W2Nb2SeTe7 (P3m1)

This crystal was built from W2Mo2SeTe7 (P3m1; itself made from MoTe2 by substitution) by replacing Mo by Nb.

Method
Structure relaxed by rev-vdW-DF2 in the program VASP.

Computing times, on virtual CPUs of a shared server
Method | k-points | One run
rev-vdW-DF2 (VASP) | 10×10×1 | 3.7 min on 6 CPUs
One run is the wall time to compute the 12-atom cell from scratch, at fixed geometry with those k-points, plus any analysis of its bands, orbitals and charges, which differs between methods.

The density of states is a broadened average over interpolated bands, and can be 20% or more from the value at the Fermi level itself. The orbitals' densities at the program's own Fermi level add up to more than the rev-vdW-DF2 density of states. Two such values in three are over 10% too low, and some by half.

Structure
Trigonal, P3m1 (No. 156), with a = 3.561 Å, c = 27.718 Å
Se 1b (1/3, 2/3, 0.8107)
Nb 1b (1/3, 2/3, 0.1232), 1c (2/3, 1/3, 0.3771)
Te 1b (1/3, 2/3, 0.3091), 1c (2/3, 1/3, 0.0549), 1c (2/3, 1/3, 0.1911), 1b (1/3, 2/3, 0.4451), 1c (2/3, 1/3, 0.5639), 1c (2/3, 1/3, 0.6946), 1b (1/3, 2/3, 0.9336)
W 1b (1/3, 2/3, 0.6292), 1c (2/3, 1/3, 0.8676)

Properties
Formation energy (eV/atom): rev-vdW-DF2 gives −0.278
Volume per atom (Å³): rev-vdW-DF2 gives 25.37
Density of states within 0.4 eV of E_F (states/eV per atom): rev-vdW-DF2 gives 0.48

It has no band gap in rev-vdW-DF2, and the states at the Fermi level are mainly Nb d and Te p.